Relaxed structures: YAlO3

In YAlO3, one Al atom in 8 was replaced by Ge, Cd or Pb. All runs used one cell of 40 atoms, in which the atoms and the lattice relaxed.

YAlO3 (Pnma), relaxed in r2SCAN+rVV10:
{"group": "Pnma", "cell": {"a": 5.309, "b": 7.362, "c": 5.17}, "sites": [["Al", "4a", 0, 0, 0], ["O", "4c", 0.021, 0.75, 0.9166], ["O", "8d", 0.2069, 0.544, 0.2935], ["Y", "4c", 0.0521, 0.25, 0.5118]]}

Ge substituting for Al in YAlO3 (Pnma), 1 in 8, spin-polarized, relaxed in r2SCAN:
{"group": "P-1", "cell": {"a": 7.498, "b": 7.5, "c": 9.071, "alpha": 113.47, "beta": 113.47, "gamma": 92.05}, "sites": [["Al", "1c", 0, 0.5, 0], ["Al", "1d", 0.5, 0, 0], ["Al", "1e", 0.5, 0.5, 0], ["Al", "2i", 0.2493, 0.7513, 0.4995], ["Al", "2i", 0.2505, 0.2516, 0.5032], ["Ge", "1a", 0, 0, 0], ["O", "2i", 0.0239, 0.3201, 0.5503], ["O", "2i", 0.0663, 0.0969, 0.2634], ["O", "2i", 0.0785, 0.2902, 0.0541], ["O", "2i", 0.156, 0.6856, 0.2509], ["O", "2i", 0.2291, 0.5273, 0.9557], ["O", "2i", 0.2311, 0.0241, 0.5495], ["O", "2i", 0.2732, 0.4781, 0.4561], ["O", "2i", 0.2871, 0.9759, 0.0521], ["O", "2i", 0.3403, 0.8182, 0.7484], ["O", "2i", 0.4278, 0.4058, 0.7503], ["O", "2i", 0.4291, 0.2295, 0.9572], ["O", "2i", 0.4773, 0.1836, 0.4556], ["Y", "2i", 0.0902, 0.6444, 0.7484], ["Y", "2i", 0.1067, 0.1641, 0.7504], ["Y", "2i", 0.4035, 0.3429, 0.2541], ["Y", "2i", 0.4128, 0.8524, 0.2523]]}

Ge substituting for Al in YAlO3 (Pnma), 1 in 8, spin-polarized, relaxed in PBEsol:
{"group": "P-1", "cell": {"a": 7.486, "b": 7.488, "c": 9.048, "alpha": 113.41, "beta": 113.39, "gamma": 92.26}, "sites": [["Al", "1c", 0, 0.5, 0], ["Al", "1d", 0.5, 0, 0], ["Al", "1e", 0.5, 0.5, 0], ["Al", "2i", 0.2494, 0.7513, 0.4996], ["Al", "2i", 0.2504, 0.2514, 0.5029], ["Ge", "1a", 0, 0, 0], ["O", "2i", 0.0247, 0.3221, 0.5516], ["O", "2i", 0.0635, 0.0959, 0.2632], ["O", "2i", 0.0806, 0.2909, 0.0558], ["O", "2i", 0.1567, 0.6876, 0.2508], ["O", "2i", 0.2285, 0.5279, 0.9544], ["O", "2i", 0.2306, 0.0246, 0.5509], ["O", "2i", 0.2739, 0.4774, 0.4546], ["O", "2i", 0.2877, 0.9761, 0.0541], ["O", "2i", 0.3394, 0.816, 0.7485], ["O", "2i", 0.4274, 0.2287, 0.9558], ["O", "2i", 0.4297, 0.4065, 0.7503], ["O", "2i", 0.4764, 0.1816, 0.4542], ["Y", "2i", 0.0882, 0.6449, 0.7484], ["Y", "2i", 0.1064, 0.166, 0.7503], ["Y", "2i", 0.4043, 0.3414, 0.2542], ["Y", "2i", 0.4144, 0.8518, 0.2524]]}

Ge substituting for Al in YAlO3 (Pnma), 1 in 8, spin-polarized, relaxed in r2SCAN+rVV10:
{"group": "P-1", "cell": {"a": 7.479, "b": 7.481, "c": 9.05, "alpha": 113.5, "beta": 113.47, "gamma": 92.0}, "sites": [["Al", "1c", 0, 0.5, 0], ["Al", "1d", 0.5, 0, 0], ["Al", "1e", 0.5, 0.5, 0], ["Al", "2i", 0.2493, 0.7512, 0.4995], ["Al", "2i", 0.2505, 0.2517, 0.5033], ["Ge", "1a", 0, 0, 0], ["O", "2i", 0.0239, 0.3198, 0.5499], ["O", "2i", 0.0668, 0.0967, 0.2632], ["O", "2i", 0.0784, 0.2899, 0.0537], ["O", "2i", 0.156, 0.685, 0.2508], ["O", "2i", 0.2294, 0.5275, 0.9561], ["O", "2i", 0.231, 0.0238, 0.5491], ["O", "2i", 0.2731, 0.4783, 0.4563], ["O", "2i", 0.2868, 0.9759, 0.0519], ["O", "2i", 0.3402, 0.8189, 0.7485], ["O", "2i", 0.4272, 0.4059, 0.7503], ["O", "2i", 0.4294, 0.2295, 0.9575], ["O", "2i", 0.4773, 0.184, 0.4559], ["Y", "2i", 0.0905, 0.6444, 0.7485], ["Y", "2i", 0.1069, 0.1637, 0.7504], ["Y", "2i", 0.4032, 0.3432, 0.254], ["Y", "2i", 0.4124, 0.8526, 0.2524]]}

Cd substituting for Al in YAlO3 (Pnma), 1 in 8, spin-polarized, relaxed in r2SCAN:
{"group": "P-1", "cell": {"a": 7.521, "b": 7.589, "c": 9.09, "alpha": 113.46, "beta": 113.27, "gamma": 92.55}, "sites": [["Al", "1c", 0, 0.5, 0], ["Al", "1d", 0.5, 0, 0], ["Al", "1e", 0.5, 0.5, 0], ["Al", "2i", 0.2487, 0.7511, 0.5014], ["Al", "2i", 0.2532, 0.2522, 0.5048], ["Cd", "1a", 0, 0, 0], ["O", "2i", 0.0249, 0.2323, 0.5517], ["O", "2i", 0.0278, 0.699, 0.9442], ["O", "2i", 0.1003, 0.06, 0.2732], ["O", "2i", 0.1828, 0.4767, 0.4554], ["O", "2i", 0.185, 0.663, 0.2547], ["O", "2i", 0.2326, 0.4252, 0.9586], ["O", "2i", 0.3036, 0.0873, 0.0639], ["O", "2i", 0.3097, 0.8451, 0.7495], ["O", "2i", 0.3226, 0.0249, 0.5536], ["O", "2i", 0.4057, 0.4274, 0.7504], ["O", "2i", 0.4706, 0.7709, 0.0439], ["O", "2i", 0.478, 0.2748, 0.456], ["Y", "2i", 0.1489, 0.5841, 0.7482], ["Y", "2i", 0.1682, 0.1095, 0.7505], ["Y", "2i", 0.34, 0.4087, 0.2555], ["Y", "2i", 0.3536, 0.9095, 0.2515]]}

Cd substituting for Al in YAlO3 (Pnma), 1 in 8, spin-polarized, relaxed in PBEsol:
{"group": "P-1", "cell": {"a": 7.508, "b": 7.564, "c": 9.068, "alpha": 113.39, "beta": 113.23, "gamma": 92.68}, "sites": [["Al", "1c", 0, 0.5, 0], ["Al", "1d", 0.5, 0, 0], ["Al", "1e", 0.5, 0.5, 0], ["Al", "2i", 0.2486, 0.7507, 0.5009], ["Al", "2i", 0.2531, 0.2522, 0.5046], ["Cd", "1a", 0, 0, 0], ["O", "2i", 0.0255, 0.232, 0.5532], ["O", "2i", 0.0273, 0.6993, 0.9422], ["O", "2i", 0.0995, 0.0573, 0.2731], ["O", "2i", 0.1809, 0.4758, 0.4539], ["O", "2i", 0.1868, 0.6634, 0.2541], ["O", "2i", 0.2313, 0.4239, 0.9572], ["O", "2i", 0.3049, 0.0889, 0.0661], ["O", "2i", 0.3076, 0.8444, 0.7494], ["O", "2i", 0.324, 0.0255, 0.5545], ["O", "2i", 0.4065, 0.4294, 0.7504], ["O", "2i", 0.4701, 0.771, 0.0449], ["O", "2i", 0.4778, 0.2756, 0.455], ["Y", "2i", 0.1495, 0.5831, 0.748], ["Y", "2i", 0.1694, 0.1091, 0.7506], ["Y", "2i", 0.3389, 0.4085, 0.2554], ["Y", "2i", 0.3537, 0.9116, 0.2515]]}

Cd substituting for Al in YAlO3 (Pnma), 1 in 8, spin-polarized, relaxed in r2SCAN+rVV10:
{"group": "P-1", "cell": {"a": 7.5, "b": 7.569, "c": 9.067, "alpha": 113.46, "beta": 113.29, "gamma": 92.52}, "sites": [["Al", "1c", 0, 0.5, 0], ["Al", "1d", 0.5, 0, 0], ["Al", "1e", 0.5, 0.5, 0], ["Al", "2i", 0.2488, 0.7512, 0.5015], ["Al", "2i", 0.2533, 0.2522, 0.5049], ["Cd", "1a", 0, 0, 0], ["O", "2i", 0.0246, 0.232, 0.5513], ["O", "2i", 0.0277, 0.6994, 0.9443], ["O", "2i", 0.1001, 0.0605, 0.2729], ["O", "2i", 0.1831, 0.4767, 0.4558], ["O", "2i", 0.1841, 0.663, 0.2546], ["O", "2i", 0.2324, 0.4256, 0.9589], ["O", "2i", 0.3032, 0.0874, 0.0637], ["O", "2i", 0.3101, 0.8452, 0.7497], ["O", "2i", 0.3223, 0.0249, 0.5532], ["O", "2i", 0.406, 0.4269, 0.7505], ["O", "2i", 0.4705, 0.7706, 0.0435], ["O", "2i", 0.4783, 0.2747, 0.4561], ["Y", "2i", 0.1488, 0.5843, 0.748], ["Y", "2i", 0.1677, 0.1096, 0.7506], ["Y", "2i", 0.34, 0.4084, 0.2555], ["Y", "2i", 0.3536, 0.9091, 0.2514]]}

Pb substituting for Al in YAlO3 (Pnma), 1 in 8, spin-polarized, relaxed in r2SCAN:
{"group": "P-1", "cell": {"a": 7.585, "b": 7.602, "c": 9.156, "alpha": 113.55, "beta": 112.93, "gamma": 92.59}, "sites": [["Al", "1c", 0, 0.5, 0], ["Al", "1d", 0.5, 0, 0], ["Al", "1e", 0.5, 0.5, 0], ["Al", "2i", 0.2454, 0.751, 0.5009], ["Al", "2i", 0.252, 0.2497, 0.5047], ["O", "2i", 0.0268, 0.2348, 0.5557], ["O", "2i", 0.0276, 0.6933, 0.9394], ["O", "2i", 0.1029, 0.055, 0.2806], ["O", "2i", 0.1828, 0.4763, 0.4555], ["O", "2i", 0.1872, 0.6633, 0.2546], ["O", "2i", 0.2331, 0.4235, 0.9606], ["O", "2i", 0.3003, 0.8442, 0.7481], ["O", "2i", 0.3173, 0.0938, 0.074], ["O", "2i", 0.3241, 0.024, 0.557], ["O", "2i", 0.4039, 0.4253, 0.7498], ["O", "2i", 0.4685, 0.7693, 0.0448], ["O", "2i", 0.4785, 0.2759, 0.4581], ["Pb", "1a", 0, 0, 0], ["Y", "2i", 0.1502, 0.5812, 0.7451], ["Y", "2i", 0.1713, 0.1113, 0.7499], ["Y", "2i", 0.3469, 0.415, 0.2604], ["Y", "2i", 0.3601, 0.9105, 0.2559]]}

Pb substituting for Al in YAlO3 (Pnma), 1 in 8, spin-polarized, relaxed in PBEsol:
{"group": "P-1", "cell": {"a": 7.567, "b": 7.586, "c": 9.134, "alpha": 113.45, "beta": 112.86, "gamma": 92.74}, "sites": [["Al", "1c", 0, 0.5, 0], ["Al", "1d", 0.5, 0, 0], ["Al", "1e", 0.5, 0.5, 0], ["Al", "2i", 0.2453, 0.751, 0.5007], ["Al", "2i", 0.252, 0.25, 0.5045], ["O", "2i", 0.0255, 0.6919, 0.9358], ["O", "2i", 0.0274, 0.2348, 0.557], ["O", "2i", 0.1019, 0.0521, 0.2805], ["O", "2i", 0.1811, 0.4759, 0.4545], ["O", "2i", 0.1893, 0.6649, 0.2544], ["O", "2i", 0.2322, 0.4224, 0.9594], ["O", "2i", 0.2985, 0.8443, 0.7484], ["O", "2i", 0.3188, 0.0961, 0.0768], ["O", "2i", 0.3253, 0.0249, 0.558], ["O", "2i", 0.4046, 0.427, 0.7499], ["O", "2i", 0.4682, 0.77, 0.0459], ["O", "2i", 0.4782, 0.2767, 0.4572], ["Pb", "1a", 0, 0, 0], ["Y", "2i", 0.1508, 0.5804, 0.7448], ["Y", "2i", 0.1727, 0.1118, 0.7501], ["Y", "2i", 0.3453, 0.4158, 0.2606], ["Y", "2i", 0.3605, 0.9129, 0.2563]]}

Pb substituting for Al in YAlO3 (Pnma), 1 in 8, spin-polarized, relaxed in r2SCAN+rVV10:
{"group": "P-1", "cell": {"a": 7.567, "b": 7.583, "c": 9.134, "alpha": 113.54, "beta": 112.96, "gamma": 92.57}, "sites": [["Al", "1c", 0, 0.5, 0], ["Al", "1d", 0.5, 0, 0], ["Al", "1e", 0.5, 0.5, 0], ["Al", "2i", 0.2455, 0.7511, 0.5009], ["Al", "2i", 0.2522, 0.2496, 0.5048], ["O", "2i", 0.0264, 0.2345, 0.5553], ["O", "2i", 0.0277, 0.6935, 0.9393], ["O", "2i", 0.1027, 0.0551, 0.2805], ["O", "2i", 0.183, 0.4762, 0.4558], ["O", "2i", 0.1865, 0.6635, 0.2545], ["O", "2i", 0.2329, 0.4237, 0.9608], ["O", "2i", 0.3011, 0.8446, 0.7482], ["O", "2i", 0.3171, 0.094, 0.0737], ["O", "2i", 0.3239, 0.0242, 0.5567], ["O", "2i", 0.4041, 0.4247, 0.7499], ["O", "2i", 0.468, 0.7689, 0.0441], ["O", "2i", 0.4787, 0.2757, 0.4581], ["Pb", "1a", 0, 0, 0], ["Y", "2i", 0.1503, 0.5815, 0.745], ["Y", "2i", 0.1711, 0.1114, 0.75], ["Y", "2i", 0.3467, 0.4147, 0.2603], ["Y", "2i", 0.3602, 0.9104, 0.2557]]}
